Relaxed structures: YCuO3

In YCuO3, one Cu atom in 8 was replaced by Zn, Ag or Hg. All runs used one cell of 40 atoms, in which the atoms and the lattice relaxed.

YCuO3 (Pbcm), relaxed in SG4 (VASP):
{"group": "Pbcm", "cell": {"a": 3.73, "b": 12.136, "c": 5.268}, "sites": [["Cu", "4d", 0.4169, 0.6736, 0.75], ["O", "4c", 0.3379, 0.25, 0], ["O", "8e", 0.2438, 0.5808, 0.5098], ["Y", "4d", 0.2453, 0.0818, 0.25]]}

Zn substituting for Cu in YCuO3 (Pbcm), 1 in 8, spin-polarized, relaxed in HSE06 (our DFT code):
40
Lattice="-3.75 0.008 -5.2719 3.75 -0.008 -5.2719 0.0261 -12.2304 0" pbc="T T T"
Y 0.925 -1.009 -9.228
O 0.964 -11.233 -7.978
O -0.935 -5.106 -7.97
O -1.272 -9.17 -7.888
O 0.913 -7.049 -7.877
O 1.318 -3.056 -7.907
O -0.911 -1.001 -7.843
Y -0.881 -11.248 -6.59
Zn 1.474 -8.301 -6.59
Cu -2.183 -8.232 -6.59
Y 0.914 -5.09 -6.59
Cu -1.545 -2.117 -6.59
Cu 2.202 -2.117 -6.59
O -1.272 -9.17 -5.292
O -2.82 -7.112 -5.341
O 0.913 -7.049 -5.302
O 1.318 -3.056 -5.272
O -2.436 -3.047 -5.271
O -0.911 -1.001 -5.336
O 2.828 -0.998 -5.337
O -2.78 -11.251 -5.219
O 0.964 -11.233 -5.201
O 2.488 -9.199 -5.223
O -0.935 -5.106 -5.21
O 2.831 -5.117 -5.206
Cu -2.143 -10.127 -3.976
Y 2.83 -7.114 -3.958
Cu -1.552 -3.989 -3.954
Cu 2.198 -3.997 -3.953
Y 0.925 -1.009 -3.952
Cu 1.607 -10.135 -3.931
Y -0.92 -7.106 -3.95
O 0.97 -11.259 -2.689
O -1.262 -9.191 -2.685
O -0.919 -5.109 -2.702
O 0.93 -7.121 -2.567
O 1.314 -3.055 -2.636
O -0.922 -0.99 -2.571
Y -0.873 -11.231 -1.318
Y 0.916 -5.114 -1.318

Zn substituting for Cu in YCuO3 (Pbcm), 1 in 8, spin-polarized, relaxed in PBEsol (our DFT code):
40
Lattice="-3.7252 0.0083 -5.2743 3.7252 -0.0083 -5.2743 0.027 -12.1672 0" pbc="T T T"
Y -0.914 -7.064 -9.229
Y 0.921 -1.005 -9.231
O 0.948 -11.179 -7.974
O -0.92 -5.079 -7.963
O -1.228 -9.124 -7.893
O 0.905 -7.014 -7.894
O 1.277 -3.039 -7.911
O -0.896 -0.993 -7.856
Y -0.875 -11.191 -6.593
Zn 1.47 -8.252 -6.593
Cu -2.16 -8.198 -6.593
Y 0.912 -5.08 -6.593
Cu -1.545 -2.111 -6.593
Cu 2.179 -2.112 -6.593
O -1.228 -9.124 -5.293
O -2.813 -7.075 -5.339
O 0.905 -7.014 -5.292
O -2.455 -3.031 -5.274
O 1.277 -3.039 -5.274
O -0.896 -0.993 -5.33
O 2.821 -0.989 -5.331
O -2.77 -11.192 -5.227
O 0.948 -11.179 -5.212
O 2.501 -9.155 -5.231
O -0.92 -5.079 -5.222
O 2.826 -5.09 -5.215
Cu -2.116 -10.071 -3.977
Y -0.914 -7.064 -3.957
Cu -1.551 -3.961 -3.956
Cu 2.175 -3.969 -3.955
Y 0.921 -1.005 -3.955
Cu 1.609 -10.079 -3.934
O 0.955 -11.201 -2.684
O -1.224 -9.147 -2.68
O -0.9 -5.081 -2.696
O 0.912 -7.083 -2.573
O 1.27 -3.039 -2.637
O -0.905 -0.981 -2.581
Y -0.87 -11.171 -1.319
Y 0.911 -5.09 -1.319

Zn substituting for Cu in YCuO3 (Pbcm), 1 in 8, spin-polarized, relaxed in r2SCAN (our DFT code):
40
Lattice="-3.7444 0.0077 -5.2898 3.7444 -0.0077 -5.2898 0.0249 -12.236 0" pbc="T T T"
Y -0.915 -7.109 -9.257
Y 0.921 -1.014 -9.259
O 0.954 -11.237 -8.002
O -0.929 -5.105 -7.992
O -1.251 -9.176 -7.917
O 0.914 -7.06 -7.91
O 1.296 -3.057 -7.935
O -0.906 -1.003 -7.874
Y -0.88 -11.25 -6.612
Zn 1.48 -8.297 -6.612
Cu -2.176 -8.243 -6.612
Y 0.913 -5.102 -6.612
Cu -1.55 -2.122 -6.612
Cu 2.193 -2.123 -6.612
O -2.823 -7.12 -5.359
O -0.906 -1.003 -5.351
O 2.829 -1 -5.351
O -1.251 -9.176 -5.308
O 0.914 -7.06 -5.314
O 1.296 -3.057 -5.29
O -2.454 -3.049 -5.289
O -2.783 -11.251 -5.238
O 0.954 -11.237 -5.222
O 2.498 -9.205 -5.248
O -0.929 -5.105 -5.232
O 2.835 -5.114 -5.226
Cu -2.135 -10.127 -3.988
Y -0.915 -7.109 -3.968
Cu -1.556 -3.985 -3.968
Cu 2.189 -3.993 -3.967
Y 0.921 -1.014 -3.966
Cu 1.609 -10.135 -3.947
O 0.961 -11.258 -2.697
O -1.246 -9.198 -2.687
O -0.909 -5.106 -2.709
O 0.921 -7.128 -2.576
O 1.291 -3.056 -2.645
O -0.915 -0.992 -2.583
Y -0.874 -11.233 -1.322
Y 0.913 -5.114 -1.322

Ag substituting for Cu in YCuO3 (Pbcm), 1 in 8, relaxed in HSE06 (our DFT code):
40
Lattice="-3.7554 0.0116 -5.2871 3.7554 -0.0116 -5.2871 0.038 -12.2556 0" pbc="T T T"
Y 0.927 -1.016 -9.255
O 0.985 -11.267 -8.002
O -0.94 -5.105 -7.99
O -1.294 -9.193 -7.906
O 0.9 -7.038 -7.932
O 1.318 -3.068 -7.929
O -0.909 -1 -7.865
Y -0.863 -11.259 -6.609
Ag 1.575 -8.276 -6.609
Cu -2.197 -8.246 -6.609
Y 0.914 -5.077 -6.609
Cu -1.546 -2.114 -6.609
Cu 2.203 -2.132 -6.609
O -2.823 -7.116 -5.362
O -0.909 -1 -5.353
O 2.831 -1.016 -5.353
O -1.294 -9.193 -5.312
O 0.9 -7.038 -5.286
O 1.318 -3.068 -5.289
O -2.436 -3.046 -5.286
O -2.775 -11.292 -5.236
O 0.985 -11.267 -5.216
O 2.554 -9.25 -5.193
O -0.94 -5.105 -5.227
O 2.836 -5.123 -5.219
Cu -2.141 -10.162 -3.998
Y -0.924 -7.1 -3.975
Y 2.831 -7.112 -3.955
Cu -1.555 -3.991 -3.967
Cu 2.2 -4.003 -3.964
Y 0.927 -1.016 -3.963
Cu 1.615 -10.174 -3.933
O 0.98 -11.304 -2.695
O -1.202 -9.238 -2.738
O -0.919 -5.112 -2.712
O 0.933 -7.128 -2.569
O 1.319 -3.058 -2.645
O -0.924 -1.005 -2.578
Y -0.859 -11.288 -1.322
Y 0.915 -5.125 -1.322

Ag substituting for Cu in YCuO3 (Pbcm), 1 in 8, relaxed in PBEsol (our DFT code):
40
Lattice="-3.733 0.0132 -5.2886 3.733 -0.0132 -5.2886 0.0431 -12.19 0" pbc="T T T"
Y 0.925 -1.01 -9.257
O 0.975 -11.208 -7.996
O -0.924 -5.08 -7.984
O -1.248 -9.14 -7.906
O 0.885 -6.997 -7.939
O 1.278 -3.05 -7.933
O -0.892 -0.993 -7.876
Y -0.852 -11.203 -6.611
Cu -2.175 -8.206 -6.611
Ag 1.579 -8.242 -6.611
Y 0.911 -5.055 -6.611
Cu -1.545 -2.109 -6.611
Cu 2.182 -2.126 -6.611
O -2.819 -7.076 -5.354
O -1.248 -9.14 -5.315
O 0.885 -6.997 -5.282
O -2.454 -3.03 -5.288
O 1.278 -3.05 -5.289
O -0.892 -0.993 -5.346
O 2.827 -1.009 -5.345
O -2.761 -11.233 -5.246
O 0.975 -11.208 -5.225
O 2.583 -9.205 -5.192
O -0.924 -5.08 -5.237
O 2.83 -5.097 -5.229
Cu -2.11 -10.103 -4.001
Y -0.923 -7.059 -3.975
Y 2.81 -7.072 -3.958
Cu -1.555 -3.963 -3.968
Cu 2.178 -3.977 -3.965
Y 0.925 -1.01 -3.965
Cu 1.623 -10.117 -3.932
O 0.972 -11.246 -2.686
O -1.15 -9.192 -2.741
O -0.903 -5.084 -2.704
O 0.914 -7.089 -2.578
O 1.279 -3.043 -2.645
O -0.906 -0.996 -2.588
Y -0.849 -11.227 -1.322
Y 0.911 -5.1 -1.322

Ag substituting for Cu in YCuO3 (Pbcm), 1 in 8, relaxed in r2SCAN (our DFT code):
40
Lattice="-3.7516 0.0132 -5.3061 3.7516 -0.0132 -5.3061 0.0431 -12.2603 0" pbc="T T T"
Y 0.926 -1.019 -9.288
O 0.985 -11.267 -8.028
O 0.893 -7.039 -7.964
O -0.934 -5.104 -8.016
O 1.298 -3.068 -7.959
O -1.268 -9.194 -7.932
O -0.901 -1.003 -7.897
Y -0.853 -11.263 -6.633
Cu -2.189 -8.253 -6.633
Ag 1.579 -8.292 -6.633
Y 0.911 -5.08 -6.633
Cu -1.549 -2.12 -6.633
Cu 2.196 -2.137 -6.633
O -2.828 -7.122 -5.378
O -0.901 -1.003 -5.368
O 2.835 -1.019 -5.368
O -2.769 -11.294 -5.259
O -1.268 -9.194 -5.334
O 0.893 -7.039 -5.301
O 1.298 -3.068 -5.307
O -2.453 -3.047 -5.305
O 0.985 -11.267 -5.237
O 2.584 -9.259 -5.205
O -0.934 -5.104 -5.249
O 2.839 -5.122 -5.241
Cu -2.123 -10.162 -4.015
Y -0.925 -7.104 -3.988
Y 2.827 -7.117 -3.971
Cu -1.56 -3.987 -3.981
Cu 2.192 -4 -3.978
Y 0.926 -1.019 -3.977
Cu 1.628 -10.175 -3.944
O -1.167 -9.246 -2.754
O 0.982 -11.307 -2.7
O -0.912 -5.109 -2.718
O 1.298 -3.06 -2.654
O 0.924 -7.135 -2.582
O -0.916 -1.006 -2.591
Y -0.85 -11.289 -1.327
Y 0.912 -5.125 -1.327

Ag substituting for Cu in YCuO3 (Pbcm), 1 in 8, relaxed in SG4 (VASP):
40
Lattice="-3.7334 0.013 -5.2973 3.7334 -0.013 -5.2973 0.0423 -12.1863 0" pbc="T T T"
Y 0.927 -1.007 -9.272
O 0.973 -11.207 -8.005
O 0.885 -6.996 -7.953
O -0.923 -5.081 -7.994
O -1.238 -9.137 -7.92
O 1.267 -3.049 -7.946
O -0.892 -0.99 -7.892
Y -0.854 -11.2 -6.622
Cu -2.173 -8.205 -6.622
Ag 1.584 -8.238 -6.622
Y 0.912 -5.056 -6.622
Cu -1.548 -2.109 -6.622
Cu 2.18 -2.127 -6.622
O -2.82 -7.07 -5.36
O -0.892 -0.99 -5.351
O 2.828 -1.006 -5.351
O -2.763 -11.232 -5.258
O -1.238 -9.137 -5.323
O 0.885 -6.996 -5.291
O -2.466 -3.029 -5.297
O 1.267 -3.049 -5.298
O 0.973 -11.207 -5.238
O 2.591 -9.2 -5.205
O -0.923 -5.081 -5.249
O 2.83 -5.1 -5.241
Cu -2.11 -10.099 -4.006
Y -0.924 -7.056 -3.982
Y 2.81 -7.069 -3.964
Cu -1.557 -3.962 -3.974
Cu 2.176 -3.975 -3.971
Y 0.927 -1.007 -3.971
Cu 1.624 -10.112 -3.94
O 0.971 -11.245 -2.688
O -1.142 -9.187 -2.741
O -0.903 -5.087 -2.705
O 0.913 -7.083 -2.586
O 1.267 -3.042 -2.649
O -0.905 -0.993 -2.595
Y -0.851 -11.225 -1.324
Y 0.912 -5.099 -1.324

Hg substituting for Cu in YCuO3 (Pbcm), 1 in 8, spin-polarized, relaxed in HSE06 (our DFT code):
40
Lattice="-3.7522 0.0225 -5.3079 3.7522 -0.0225 -5.3079 0.074 -12.3178 0" pbc="T T T"
Y 0.939 -1.029 -9.293
O 1.041 -11.326 -8.042
O 0.886 -6.996 -8.002
O -0.953 -5.106 -8.02
O 1.323 -3.081 -7.959
O -1.251 -9.24 -7.915
O -0.889 -1.012 -7.894
Y -0.814 -11.345 -6.635
Hg 1.463 -8.422 -6.635
Cu -2.179 -8.287 -6.635
Y 0.912 -5.08 -6.635
Cu -1.534 -2.122 -6.635
Cu 2.206 -2.148 -6.635
O -1.251 -9.24 -5.355
O -2.81 -7.152 -5.391
O -0.889 -1.012 -5.376
O 2.835 -1.033 -5.376
O -2.716 -11.371 -5.268
O 0.886 -6.996 -5.267
O 1.323 -3.081 -5.311
O -2.429 -3.044 -5.305
O 1.041 -11.326 -5.228
O 2.631 -9.335 -5.15
O -0.953 -5.106 -5.25
O 2.845 -5.138 -5.235
Cu -2.07 -10.234 -4.042
Y -0.927 -7.102 -3.986
Y 2.825 -7.124 -3.976
Cu -1.553 -3.995 -3.983
Cu 2.199 -4.017 -3.979
Y 0.939 -1.029 -3.977
Cu 1.682 -10.256 -3.92
O -1.121 -9.312 -2.812
O 1.037 -11.394 -2.694
O -0.907 -5.115 -2.726
O 1.323 -3.066 -2.657
O 0.943 -7.174 -2.571
O -0.918 -1.01 -2.586
Y -0.798 -11.369 -1.327
Y 0.916 -5.157 -1.327

Hg substituting for Cu in YCuO3 (Pbcm), 1 in 8, spin-polarized, relaxed in PBEsol (our DFT code):
40
Lattice="-3.7297 0.0255 -5.3078 3.7297 -0.0255 -5.3078 0.0838 -12.2487 0" pbc="T T T"
O 1.038 -11.264 -8.033
O 0.875 -6.955 -8.002
O -0.934 -5.079 -8.013
O 1.284 -3.061 -7.962
O -1.198 -9.181 -7.914
O -0.872 -1.004 -7.904
Y -0.794 -11.283 -6.635
Hg 1.461 -8.393 -6.635
Cu -2.157 -8.244 -6.635
Y 0.909 -5.054 -6.635
Cu -1.532 -2.116 -6.635
Cu 2.187 -2.141 -6.635
O -1.198 -9.181 -5.355
O -2.806 -7.106 -5.379
O -0.872 -1.004 -5.366
O 2.833 -1.025 -5.366
O -2.694 -11.307 -5.277
O 0.875 -6.955 -5.267
O -0.934 -5.079 -5.257
O 1.284 -3.061 -5.308
O -2.447 -3.028 -5.308
O 1.038 -11.264 -5.236
O 2.835 -5.111 -5.246
O 2.663 -9.286 -5.148
Cu -2.031 -10.173 -4.045
Y -0.926 -7.06 -3.985
Y 2.804 -7.085 -3.977
Cu -1.552 -3.965 -3.983
Cu 2.177 -3.99 -3.979
Y -2.791 -0.999 -3.984
Y 0.939 -1.024 -3.977
Cu 1.699 -10.199 -3.917
O -1.067 -9.261 -2.813
O 1.036 -11.332 -2.685
O -0.894 -5.086 -2.716
O 1.283 -3.054 -2.654
O 0.924 -7.131 -2.583
O -0.897 -1 -2.596
Y -0.783 -11.303 -1.327
Y 0.912 -5.131 -1.327

Hg substituting for Cu in YCuO3 (Pbcm), 1 in 8, spin-polarized, relaxed in r2SCAN (our DFT code):
40
Lattice="-3.7486 0.0247 -5.3255 3.7486 -0.0247 -5.3255 0.0809 -12.3193 0" pbc="T T T"
Y 0.939 -1.033 -9.323
O 1.043 -11.322 -8.065
O 0.881 -6.997 -8.029
O -0.946 -5.104 -8.044
O 1.304 -3.079 -7.988
O -1.221 -9.236 -7.94
O -0.881 -1.015 -7.925
Y -0.801 -11.346 -6.657
Hg 1.456 -8.444 -6.657
Cu -2.17 -8.292 -6.657
Y 0.91 -5.082 -6.657
Cu 2.2 -2.152 -6.657
Cu -1.537 -2.127 -6.657
O -1.221 -9.236 -5.374
O -2.814 -7.155 -5.404
O -0.881 -1.015 -5.389
O 2.841 -1.034 -5.389
O -2.707 -11.368 -5.289
O 0.881 -6.997 -5.285
O -0.946 -5.104 -5.269
O 2.847 -5.136 -5.258
O 1.304 -3.079 -5.326
O -2.447 -3.045 -5.324
O 1.043 -11.322 -5.249
O 2.662 -9.339 -5.163
Cu -2.049 -10.231 -4.058
Y -0.927 -7.106 -3.996
Y 2.821 -7.131 -3.992
Cu -1.557 -3.989 -3.996
Cu 2.191 -4.014 -3.992
Y 0.939 -1.033 -3.99
Cu 1.7 -10.255 -3.93
O -1.087 -9.314 -2.825
O 1.042 -11.392 -2.699
O -0.901 -5.111 -2.731
O 1.302 -3.069 -2.664
O 0.935 -7.179 -2.585
O -0.908 -1.01 -2.599
Y -0.786 -11.364 -1.331
Y 0.914 -5.155 -1.331
